Relaxed structures: InCu7O4

In InCu7O4, every Cu atom was replaced by Li, Na, Ag or Au. Each began in the structure of InCu7O4, and the atoms and the lattice relaxed within its symmetry.

InCu7O4 (C2/m), relaxed in PBE (VASP):
{"group": "C2/m", "cell": {"a": 6.435, "b": 6.066, "c": 9.217, "beta": 99.22}, "sites": [["Cu", "2a", 0, 0, 0], ["Cu", "2b", 0, 0.5, 0], ["Cu", "2d", 0, 0.5, 0.5], ["Cu", "8j", 0.2129, 0.2554, 0.778], ["In", "2c", 0, 0, 0.5], ["O", "4i", 0.2142, 0.5, 0.659], ["O", "4i", 0.2253, 0, 0.8927]]}

InLi7O4 (C2/m), unstable to distortion according to a learned potential, relaxed in PBE (VASP):
{"group": "C2/m", "cell": {"a": 7.096, "b": 5.97, "c": 7.458, "beta": 90.42}, "sites": [["In", "2c", 0, 0, 0.5], ["Li", "2a", 0, 0, 0], ["Li", "2b", 0, 0.5, 0], ["Li", "2d", 0, 0.5, 0.5], ["Li", "8j", 0.2423, 0.2797, 0.1748], ["O", "4i", 0.1846, 0.5, 0.3372], ["O", "4i", 0.2448, 0, 0.0511]]}
